Relaxed structures: HfZrS4

Sheets with different numbers of (100) layers were taken from layered HfZrS4, stacked as in the bulk. Indices refer to the conventional cell of the ordered crystal (C2/m). On the hexagonal axes of the simpler crystal in which Zr and Hf aren't told apart, (100) is of the type {0001}. Each sheet stands free in vacuum, and its atoms and in-plane lattice relaxed.

HfZrS4 (C2/m), relaxed in PBE+D3(BJ) (VASP):
{"group": "C2/m", "cell": {"a": 13.067, "b": 3.617, "c": 6.262, "beta": 118.63}, "sites": [["Hf", "2a", 0, 0, 0], ["S", "4i", 0.1268, 0.5, 0.9628], ["S", "4i", 0.1273, 0, 0.458], ["Zr", "2d", 0, 0.5, 0.5]]}

A sheet of HfZrS4 (C2/m), 1 layer, relaxed in PBE+D3(BJ) (VASP):
6
Lattice="6.2828 0 0 0 3.6294 0 0 0 15.9212" pbc="T T F"
S 4.205 0 6.501
S 1.03 1.815 6.506
Hf 0 0 7.961
Zr 3.141 1.815 7.961
S 2.078 0 9.42
S 5.253 1.815 9.415

A sheet of HfZrS4 (C2/m), 2 layers, relaxed in PBE+D3(BJ) (VASP):
12
Lattice="6.2723 0 0 0 3.6233 0 0 0 21.6565" pbc="T T F"
S 4.197 0 6.484
S 1.03 1.812 6.489
Hf 0 0 7.943
Zr 3.137 1.812 7.949
S 2.074 0 9.405
S 5.245 1.812 9.399
S 4.163 0 12.258
S 1.062 1.812 12.252
Zr 6.271 0 13.708
Hf 3.136 1.812 13.714
S 2.106 0 15.168
S 5.211 1.812 15.172

A sheet of HfZrS4 (C2/m), 4 layers, relaxed in PBE+D3(BJ) (VASP):
24
Lattice="6.2664 0 0 0 3.6203 0 0 0 33.1271" pbc="T T F"
S 4.194 0 6.488
S 1.029 1.81 6.493
Hf 0 0 7.948
Zr 3.135 1.81 7.955
S 2.072 0 9.412
S 5.241 1.81 9.406
S 4.161 0 12.243
S 1.061 1.81 12.238
Zr 0 0 13.698
Hf 3.133 1.81 13.697
S 2.106 0 15.151
S 5.206 1.81 15.157
S 4.194 0 17.97
S 1.027 1.81 17.976
Hf 6.266 0 19.43
Zr 3.132 1.81 19.429
S 2.072 0 20.889
S 5.238 1.81 20.884
S 4.158 0 23.721
S 1.061 1.81 23.715
Zr 6.264 0 25.172
Hf 3.132 1.81 25.179
S 2.104 0 26.634
S 5.205 1.81 26.639
